Relaxed structures: Rh4Sn3Pb5

A uniaxial stress strained Rh4Sn3Pb5 along [110]. Positive strain is tensile. The atoms and the rest of the lattice relaxed, so that the only stress is the imposed one.

Rh4Sn3Pb5 (P-43m), relaxed in AM05 (VASP):
{"group": "P-43m", "cell": {"a": 6.473}, "sites": [["Pb", "1a", 0, 0, 0], ["Pb", "1b", 0.5, 0.5, 0.5], ["Pb", "3c", 0, 0.5, 0.5], ["Rh", "4e", 0.2441, 0.2441, 0.2441], ["Sn", "3d", 0, 0, 0.5]]}

Rh4Sn3Pb5 (P-43m), relaxed in r2SCAN+rVV10+SOC (our DFT code):
{"group": "P-43m", "cell": {"a": 6.48}, "sites": [["Pb", "1a", 0, 0, 0], ["Pb", "1b", 0.5, 0.5, 0.5], ["Pb", "3c", 0, 0.5, 0.5], ["Rh", "4e", 0.244, 0.244, 0.244], ["Sn", "3d", 0, 0, 0.5]]}

Rh4Sn3Pb5 (P-43m), relaxed in rMS-RPBEl (VASP):
{"group": "P-43m", "cell": {"a": 6.526}, "sites": [["Pb", "1a", 0, 0, 0], ["Pb", "1b", 0.5, 0.5, 0.5], ["Pb", "3c", 0, 0.5, 0.5], ["Rh", "4e", 0.2443, 0.2443, 0.2443], ["Sn", "3d", 0, 0, 0.5]]}

Rh4Sn3Pb5 (P-43m), relaxed in HSEsol+SOC (our DFT code):
{"group": "P-43m", "cell": {"a": 6.414}, "sites": [["Pb", "1a", 0, 0, 0], ["Pb", "1b", 0.5, 0.5, 0.5], ["Pb", "3c", 0, 0.5, 0.5], ["Rh", "4e", 0.243, 0.243, 0.243], ["Sn", "3d", 0, 0, 0.5]]}

Rh4Sn3Pb5 (P-43m), -1.2% uniaxial strain along [110], relaxed in r2SCAN (our DFT code):
{"group": "Cmm2", "cell": {"a": 9.119, "b": 9.318, "c": 6.531}, "sites": [["Pb", "2a", 0, 0, 0.2478], ["Pb", "2a", 0, 0, 0.752], ["Pb", "2b", 0, 0.5, 0.2466], ["Pb", "4c", 0.25, 0.25, 0.7475], ["Rh", "4d", 0.2438, 0.5, 0.4945], ["Rh", "4e", 0, 0.2563, 0.0064], ["Sn", "2b", 0, 0.5, 0.7522], ["Sn", "4c", 0.25, 0.25, 0.2524]]}

Rh4Sn3Pb5 (P-43m), -1.2% uniaxial strain along [110], relaxed in PBEsol (our DFT code):
{"group": "Cmm2", "cell": {"a": 9.065, "b": 9.261, "c": 6.492}, "sites": [["Pb", "2a", 0, 0, 0.2477], ["Pb", "2a", 0, 0, 0.7518], ["Pb", "2b", 0, 0.5, 0.2465], ["Pb", "4c", 0.25, 0.25, 0.7477], ["Rh", "4d", 0.2442, 0.5, 0.4947], ["Rh", "4e", 0, 0.2557, 0.0061], ["Sn", "2b", 0, 0.5, 0.7519], ["Sn", "4c", 0.25, 0.25, 0.2525]]}

Rh4Sn3Pb5 (P-43m), -1.2% uniaxial strain along [110], relaxed in AM05 (VASP):
{"group": "Cmm2", "cell": {"a": 9.044, "b": 9.239, "c": 6.478}, "sites": [["Pb", "2a", 0, 0, 0.2477], ["Pb", "2a", 0, 0, 0.7516], ["Pb", "2b", 0, 0.5, 0.2468], ["Pb", "4c", 0.25, 0.25, 0.7479], ["Rh", "4d", 0.2441, 0.5, 0.4947], ["Rh", "4e", 0, 0.256, 0.006], ["Sn", "2b", 0, 0.5, 0.7518], ["Sn", "4c", 0.25, 0.25, 0.2524]]}

Rh4Sn3Pb5 (P-43m), -1.2% uniaxial strain along [110], relaxed in r2SCAN+rVV10+SOC (our DFT code):
{"group": "Cmm2", "cell": {"a": 9.055, "b": 9.248, "c": 6.493}, "sites": [["Pb", "2a", 0, 0, 0.247], ["Pb", "2a", 0, 0, 0.7517], ["Pb", "2b", 0, 0.5, 0.2466], ["Pb", "4c", 0.25, 0.25, 0.7475], ["Rh", "4d", 0.2441, 0.5, 0.4946], ["Rh", "4e", 0, 0.2561, 0.0064], ["Sn", "2b", 0, 0.5, 0.752], ["Sn", "4c", 0.25, 0.25, 0.2528]]}

Rh4Sn3Pb5 (P-43m), -1.2% uniaxial strain along [110], relaxed in rMS-RPBEl (VASP):
{"group": "Cmm2", "cell": {"a": 9.118, "b": 9.324, "c": 6.528}, "sites": [["Pb", "2a", 0, 0, 0.2483], ["Pb", "2a", 0, 0, 0.7532], ["Pb", "2b", 0, 0.5, 0.2465], ["Pb", "4c", 0.25, 0.25, 0.7468], ["Rh", "4d", 0.2444, 0.5, 0.495], ["Rh", "4e", 0, 0.2558, 0.0061], ["Sn", "2b", 0, 0.5, 0.7523], ["Sn", "4c", 0.25, 0.25, 0.2519]]}

Rh4Sn3Pb5 (P-43m), -1.2% uniaxial strain along [110], relaxed in HSEsol+SOC (our DFT code):
{"group": "Cmm2", "cell": {"a": 8.963, "b": 9.121, "c": 6.426}, "sites": [["Pb", "2a", 0, 0, 0.2483], ["Pb", "2a", 0, 0, 0.7501], ["Pb", "2b", 0, 0.5, 0.2485], ["Pb", "4c", 0.25, 0.25, 0.7498], ["Rh", "4d", 0.2432, 0.5, 0.4935], ["Rh", "4e", 0, 0.2568, 0.0072], ["Sn", "2b", 0, 0.5, 0.7507], ["Sn", "4c", 0.25, 0.25, 0.2506]]}

Rh4Sn3Pb5 (P-43m), -1.2% uniaxial strain along [110], relaxed in HSE06 (our DFT code):
{"group": "Cmm2", "cell": {"a": 9.063, "b": 9.236, "c": 6.493}, "sites": [["Pb", "2a", 0, 0, 0.2479], ["Pb", "2a", 0, 0, 0.7479], ["Pb", "2b", 0, 0.5, 0.2503], ["Pb", "4c", 0.25, 0.25, 0.7508], ["Rh", "4d", 0.2435, 0.5, 0.4936], ["Rh", "4e", 0, 0.2571, 0.0073], ["Sn", "2b", 0, 0.5, 0.75], ["Sn", "4c", 0.25, 0.25, 0.2502]]}

Rh4Sn3Pb5 (P-43m), +1.2% uniaxial strain along [110], relaxed in r2SCAN (our DFT code):
{"group": "Cmm2", "cell": {"a": 9.144, "b": 9.34, "c": 6.517}, "sites": [["Pb", "2a", 0, 0, 0.7467], ["Pb", "2b", 0, 0.5, 0.2519], ["Pb", "2b", 0, 0.5, 0.7478], ["Pb", "4c", 0.25, 0.25, 0.2476], ["Rh", "4d", 0.2438, 0, 0.9945], ["Rh", "4e", 0, 0.2437, 0.5064], ["Sn", "2a", 0, 0, 0.252], ["Sn", "4c", 0.25, 0.25, 0.7523]]}

Rh4Sn3Pb5 (P-43m), +1.2% uniaxial strain along [110], relaxed in PBEsol (our DFT code):
{"group": "Cmm2", "cell": {"a": 9.092, "b": 9.285, "c": 6.477}, "sites": [["Pb", "2a", 0, 0, 0.7467], ["Pb", "2b", 0, 0.5, 0.2516], ["Pb", "2b", 0, 0.5, 0.7477], ["Pb", "4c", 0.25, 0.25, 0.2479], ["Rh", "4d", 0.2443, 0, 0.9947], ["Rh", "4e", 0, 0.2443, 0.5061], ["Sn", "2a", 0, 0, 0.2518], ["Sn", "4c", 0.25, 0.25, 0.7524]]}

Rh4Sn3Pb5 (P-43m), +1.2% uniaxial strain along [110], relaxed in AM05 (VASP):
{"group": "Cmm2", "cell": {"a": 9.071, "b": 9.264, "c": 6.463}, "sites": [["Pb", "2a", 0, 0, 0.7469], ["Pb", "2b", 0, 0.5, 0.2516], ["Pb", "2b", 0, 0.5, 0.7478], ["Pb", "4c", 0.25, 0.25, 0.248], ["Rh", "4d", 0.2442, 0, 0.9946], ["Rh", "4e", 0, 0.244, 0.5061], ["Sn", "2a", 0, 0, 0.2517], ["Sn", "4c", 0.25, 0.25, 0.7523]]}

Rh4Sn3Pb5 (P-43m), +1.2% uniaxial strain along [110], relaxed in r2SCAN+rVV10+SOC (our DFT code):
{"group": "Cmm2", "cell": {"a": 9.076, "b": 9.275, "c": 6.473}, "sites": [["Pb", "2a", 0, 0, 0.7466], ["Pb", "2b", 0, 0.5, 0.2516], ["Pb", "2b", 0, 0.5, 0.7469], ["Pb", "4c", 0.25, 0.25, 0.2475], ["Rh", "4d", 0.2441, 0, 0.9945], ["Rh", "4e", 0, 0.2439, 0.5066], ["Sn", "2a", 0, 0, 0.252], ["Sn", "4c", 0.25, 0.25, 0.7529]]}

Rh4Sn3Pb5 (P-43m), +1.2% uniaxial strain along [110], relaxed in rMS-RPBEl (VASP):
{"group": "Cmm2", "cell": {"a": 9.139, "b": 9.34, "c": 6.518}, "sites": [["Pb", "2a", 0, 0, 0.7466], ["Pb", "2b", 0, 0.5, 0.2531], ["Pb", "2b", 0, 0.5, 0.7483], ["Pb", "4c", 0.25, 0.25, 0.247], ["Rh", "4d", 0.2444, 0, 0.9949], ["Rh", "4e", 0, 0.2442, 0.5061], ["Sn", "2a", 0, 0, 0.2522], ["Sn", "4c", 0.25, 0.25, 0.7518]]}

Rh4Sn3Pb5 (P-43m), +1.2% uniaxial strain along [110], relaxed in HSE06 (our DFT code):
{"group": "Cmm2", "cell": {"a": 9.127, "b": 9.284, "c": 6.464}, "sites": [["Pb", "2a", 0, 0, 0.7487], ["Pb", "2b", 0, 0.5, 0.2498], ["Pb", "2b", 0, 0.5, 0.7481], ["Pb", "4c", 0.25, 0.25, 0.2498], ["Rh", "4d", 0.2433, 0, 0.9932], ["Rh", "4e", 0, 0.2431, 0.5076], ["Sn", "2a", 0, 0, 0.2505], ["Sn", "4c", 0.25, 0.25, 0.7508]]}

Rh4Sn3Pb5 (P-43m), +2.4% uniaxial strain along [110], relaxed in r2SCAN (our DFT code):
{"group": "Cmm2", "cell": {"a": 9.071, "b": 9.451, "c": 6.507}, "sites": [["Pb", "2a", 0, 0, 0.7445], ["Pb", "2b", 0, 0.5, 0.2529], ["Pb", "2b", 0, 0.5, 0.7455], ["Pb", "4c", 0.25, 0.25, 0.2456], ["Rh", "4d", 0.2439, 0, 0.995], ["Rh", "4e", 0, 0.2434, 0.5068], ["Sn", "2a", 0, 0, 0.2538], ["Sn", "4c", 0.25, 0.25, 0.7542]]}

Rh4Sn3Pb5 (P-43m), +2.4% uniaxial strain along [110], relaxed in PBEsol (our DFT code):
{"group": "Cmm2", "cell": {"a": 9.025, "b": 9.395, "c": 6.468}, "sites": [["Pb", "2a", 0, 0, 0.7445], ["Pb", "2b", 0, 0.5, 0.2531], ["Pb", "2b", 0, 0.5, 0.7463], ["Pb", "4c", 0.25, 0.25, 0.2461], ["Rh", "4d", 0.2442, 0, 0.9953], ["Rh", "4e", 0, 0.2439, 0.5064], ["Sn", "2a", 0, 0, 0.2529], ["Sn", "4c", 0.25, 0.25, 0.7538]]}

Rh4Sn3Pb5 (P-43m), +2.4% uniaxial strain along [110], relaxed in AM05 (VASP):
{"group": "Cmm2", "cell": {"a": 9.002, "b": 9.374, "c": 6.453}, "sites": [["Pb", "2a", 0, 0, 0.7449], ["Pb", "2b", 0, 0.5, 0.2528], ["Pb", "2b", 0, 0.5, 0.7461], ["Pb", "4c", 0.25, 0.25, 0.2462], ["Rh", "4d", 0.2442, 0, 0.9951], ["Rh", "4e", 0, 0.2437, 0.5064], ["Sn", "2a", 0, 0, 0.2532], ["Sn", "4c", 0.25, 0.25, 0.7538]]}

Rh4Sn3Pb5 (P-43m), +2.4% uniaxial strain along [110], relaxed in r2SCAN+rVV10+SOC (our DFT code):
{"group": "Cmm2", "cell": {"a": 9.005, "b": 9.385, "c": 6.463}, "sites": [["Pb", "2a", 0, 0, 0.7442], ["Pb", "2b", 0, 0.5, 0.2532], ["Pb", "2b", 0, 0.5, 0.7446], ["Pb", "4c", 0.25, 0.25, 0.2453], ["Rh", "4d", 0.2443, 0, 0.9952], ["Rh", "4e", 0, 0.2435, 0.507], ["Sn", "2a", 0, 0, 0.2536], ["Sn", "4c", 0.25, 0.25, 0.7548]]}

Rh4Sn3Pb5 (P-43m), +2.4% uniaxial strain along [110], relaxed in rMS-RPBEl (VASP):
{"group": "Cmm2", "cell": {"a": 9.078, "b": 9.45, "c": 6.499}, "sites": [["Pb", "2a", 0, 0, 0.7446], ["Pb", "2b", 0, 0.5, 0.2536], ["Pb", "2b", 0, 0.5, 0.7459], ["Pb", "4c", 0.25, 0.25, 0.2456], ["Rh", "4d", 0.2446, 0, 0.9954], ["Rh", "4e", 0, 0.2438, 0.5065], ["Sn", "2a", 0, 0, 0.2532], ["Sn", "4c", 0.25, 0.25, 0.7538]]}

Rh4Sn3Pb5 (P-43m), +2.4% uniaxial strain along [110], relaxed in HSE06 (our DFT code):
{"group": "Cmm2", "cell": {"a": 9.077, "b": 9.394, "c": 6.448}, "sites": [["Pb", "2a", 0, 0, 0.7471], ["Pb", "2b", 0, 0.5, 0.2498], ["Pb", "2b", 0, 0.5, 0.747], ["Pb", "4c", 0.25, 0.25, 0.2495], ["Rh", "4d", 0.2434, 0, 0.9936], ["Rh", "4e", 0, 0.2431, 0.508], ["Sn", "2a", 0, 0, 0.2505], ["Sn", "4c", 0.25, 0.25, 0.7517]]}

Rh4Sn3Pb5 (P-43m), +2.4% uniaxial strain along [110], other dimensions held, relaxed in r2SCAN (our DFT code):
{"group": "Cmm2", "cell": {"a": 9.23, "b": 9.451, "c": 6.526}, "sites": [["Pb", "2a", 0, 0, 0.7467], ["Pb", "2b", 0, 0.5, 0.2521], ["Pb", "2b", 0, 0.5, 0.7479], ["Pb", "4c", 0.25, 0.25, 0.2474], ["Rh", "4d", 0.2437, 0, 0.9942], ["Rh", "4e", 0, 0.2433, 0.5069], ["Sn", "2a", 0, 0, 0.2521], ["Sn", "4c", 0.25, 0.25, 0.7521]]}

Rh4Sn3Pb5 (P-43m), +2.4% uniaxial strain along [110], other dimensions held, relaxed in PBEsol (our DFT code):
{"group": "Cmm2", "cell": {"a": 9.175, "b": 9.395, "c": 6.488}, "sites": [["Pb", "2a", 0, 0, 0.7466], ["Pb", "2b", 0, 0.5, 0.2516], ["Pb", "2b", 0, 0.5, 0.7477], ["Pb", "4c", 0.25, 0.25, 0.2479], ["Rh", "4d", 0.2442, 0, 0.9945], ["Rh", "4e", 0, 0.2439, 0.5066], ["Sn", "2a", 0, 0, 0.2514], ["Sn", "4c", 0.25, 0.25, 0.7523]]}

Rh4Sn3Pb5 (P-43m), +2.4% uniaxial strain along [110], other dimensions held, relaxed in AM05 (VASP):
{"group": "Cmm2", "cell": {"a": 9.154, "b": 9.374, "c": 6.473}, "sites": [["Pb", "2a", 0, 0, 0.7469], ["Pb", "2b", 0, 0.5, 0.2516], ["Pb", "2b", 0, 0.5, 0.7478], ["Pb", "4c", 0.25, 0.25, 0.248], ["Rh", "4d", 0.2441, 0, 0.9944], ["Rh", "4e", 0, 0.2437, 0.5065], ["Sn", "2a", 0, 0, 0.2516], ["Sn", "4c", 0.25, 0.25, 0.7522]]}

Rh4Sn3Pb5 (P-43m), +2.4% uniaxial strain along [110], other dimensions held, relaxed in r2SCAN+rVV10+SOC (our DFT code):
{"group": "Cmm2", "cell": {"a": 9.165, "b": 9.385, "c": 6.48}, "sites": [["Pb", "2a", 0, 0, 0.7464], ["Pb", "2b", 0, 0.5, 0.2513], ["Pb", "2b", 0, 0.5, 0.7465], ["Pb", "4c", 0.25, 0.25, 0.2476], ["Rh", "4d", 0.244, 0, 0.9942], ["Rh", "4e", 0, 0.2435, 0.5072], ["Sn", "2a", 0, 0, 0.2518], ["Sn", "4c", 0.25, 0.25, 0.753]]}

Rh4Sn3Pb5 (P-43m), +2.4% uniaxial strain along [110], other dimensions held, relaxed in rMS-RPBEl (VASP):
{"group": "Cmm2", "cell": {"a": 9.229, "b": 9.45, "c": 6.526}, "sites": [["Pb", "2a", 0, 0, 0.7467], ["Pb", "2b", 0, 0.5, 0.2529], ["Pb", "2b", 0, 0.5, 0.7484], ["Pb", "4c", 0.25, 0.25, 0.2471], ["Rh", "4d", 0.2443, 0, 0.9946], ["Rh", "4e", 0, 0.2438, 0.5067], ["Sn", "2a", 0, 0, 0.2518], ["Sn", "4c", 0.25, 0.25, 0.7517]]}

Rh4Sn3Pb5 (P-43m), +2.4% uniaxial strain along [110], other dimensions held, relaxed in HSEsol+SOC (our DFT code):
{"group": "Cmm2", "cell": {"a": 9.072, "b": 9.29, "c": 6.415}, "sites": [["Pb", "2a", 0, 0, 0.7477], ["Pb", "2b", 0, 0.5, 0.2512], ["Pb", "2b", 0, 0.5, 0.7467], ["Pb", "4c", 0.25, 0.25, 0.2491], ["Rh", "4d", 0.243, 0, 0.9928], ["Rh", "4e", 0, 0.2426, 0.508], ["Sn", "2a", 0, 0, 0.252], ["Sn", "4c", 0.25, 0.25, 0.7513]]}

Rh4Sn3Pb5 (P-43m), +2.4% uniaxial strain along [110], other dimensions held, relaxed in HSE06 (our DFT code):
{"group": "Cmm2", "cell": {"a": 9.173, "b": 9.394, "c": 6.487}, "sites": [["Pb", "2a", 0, 0, 0.7474], ["Pb", "2b", 0, 0.5, 0.2497], ["Pb", "2b", 0, 0.5, 0.7475], ["Pb", "4c", 0.25, 0.25, 0.25], ["Rh", "4d", 0.2429, 0, 0.9929], ["Rh", "4e", 0, 0.2429, 0.5082], ["Sn", "2a", 0, 0, 0.2502], ["Sn", "4c", 0.25, 0.25, 0.7515]]}
